Computed properties of Zr3InC (C2/m)

The starting structure is a calculated one from the Alexandria database (agm003704860).

Structure relaxed by r2SCAN in our DFT code. Also run on that structure: the hybrid HSE06 (our DFT code). Relaxed separately: PBEsol (our DFT code) and the machine-learned potential PET-MAD-S 1.6.

Computing times, on virtual CPUs of a shared AMD EPYC server
Method | k-points | One run
r2SCAN (our DFT code) | 7×7×4 | 81 s on 1 CPU
r2SCAN (VASP) | 7×7×4 | not given
PBEsol (our DFT code) | 7×7×4 | 55 s on 1 CPU
r2SCAN+SOC (our DFT code) | 7×7×4 | 95 s on 6 CPUs
HSE06 (our DFT code) | 7×7×4 | 1.9 min on 6 CPUs
sX-LDA (VASP) | 6×6×4 | not given
PET-MAD-S 1.6 | n/a | under 1 s on 1 CPU
One run is the wall time to compute the 10-atom cell from scratch, at fixed geometry with those k-points, plus any analysis of its bands, orbitals and charges, which differs between methods. sX-LDA (VASP) takes its exact exchange from every second k-point along each axis.

The formation energy's elemental references include diamond-cubic C. HSE06 tends to make a metal's bands too wide and its moments too large, so a GGA is often nearer to measurement. The density of states is a broadened average over interpolated bands, and can be 20% or more from the value at the Fermi level itself.

Property | r2SCAN | HSE06 | PBEsol | PET-MAD-S 1.6
Formation energy (eV/atom) | −0.645 | n/a | −0.576 | −0.616
Volume per atom (Å³) | 19.26 | n/a | 18.69 | 19.31
Bulk modulus (GPa) | n/a | n/a | 123 | 106
Density of states at E_F (states/eV per atom) | 0.41 | 0.31 | 0.47 | n/a
Shear modulus (GPa) | n/a | n/a | 64 | 55
Debye temperature from elasticity (K) | n/a | n/a | 376 | 349

It has no band gap in r2SCAN, and the states at the Fermi level are mainly Zr d. It has none in HSE06 or sX-LDA either.

At 0 K, PBEsol finds no imaginary vibration at the zone centre, though PET-MAD-S 1.6 finds it unstable, with imaginary vibration in a supercell of 80 atoms (down to 40i cm⁻¹).

{"space_group": "C2/m (No. 12)", "abc_angstrom": [10.8, 4.734, 8.243], "angles": [90, 113.9, 90], "sites": [["C", "4i", 0.8794, 0, 0.0726], ["Zr", "4i", 0.1085, 0, 0.1947], ["Zr", "4i", 0.1418, 0, 0.6702], ["Zr", "4i", 0.3559, 0, 0.064], ["In", "4i", 0.3928, 0, 0.5683]]}